Crystal record: Ca3ZrHf2O9 (P4/mmm)

Ca3ZrHf2O9 was derived from Ba3ZrTi2O9 (P4/mmm; itself made from BaTiO3 by substitution) by replacing Ti by Hf, then replacing Ba by Ca.

The geometry is from PBEsol (our DFT code, 420 eV cutoff) under symmetry constraints. Single-point runs followed with the hybrid HSE06 (VASP). Values from the machine-learned potential SevenNet-0 follow a separate relaxation.

Computing times, on virtual CPUs of a shared Intel Xeon (Granite Rapids) server
Method | k-points | One run
PBEsol (our DFT code) | 6×6×2 | 34 s on 1 CPU
r2SCAN (our DFT code) | 6×6×2 | 46 s on 1 CPU
HSE06 (VASP) | 3×3×1 | not given
SevenNet-0 | n/a | under 1 s on 1 CPU
One run is the wall time to compute the 15-atom cell from scratch, at fixed geometry with those k-points, plus any analysis of its bands, orbitals and charges, which differs between methods.

A machine-learned potential finds that this structure, once disturbed, distorts and gains at least 88 meV per atom. The HSE06 k-mesh misses a band edge, which was reached by a step of 0.29 eV along the PBEsol bands.

data_Ca3ZrHf2O9
_symmetry_space_group_name_H-M 'P4/mmm'
_symmetry_Int_Tables_number 123
_cell_length_a 4.081
_cell_length_b 4.081
_cell_length_c 12.246
_cell_angle_alpha 90
_cell_angle_beta 90
_cell_angle_gamma 90
loop_
_atom_site_label
_atom_site_fract_x
_atom_site_fract_y
_atom_site_fract_z
O1 0 0.5 0.3337
O2 0 0 0.5
O3 0 0 0.1676
O4 0 0.5 0
Hf1 0 0 0.3337
Zr1 0 0 0
Ca1 0.5 0.5 0.5
Ca2 0.5 0.5 0.1677

At 0 K, PBEsol finds it unstable, with imaginary vibration at the zone centre (down to 173i cm⁻¹).

Method | Band gap (eV) | Formation energy (eV/atom) | Volume per atom (Å³) | Harmonic-mean electron mass (m_e)
PBEsol | 3.46 | −3.228 | 13.60 | 0.506
HSE06 | 5.10 | n/a | n/a | n/a
SevenNet-0 | n/a | −3.218 | 14.03 | n/a

In PBEsol the gap is indirect; the valence edge is mainly O p; the conduction edge is mainly Zr d and Hf d.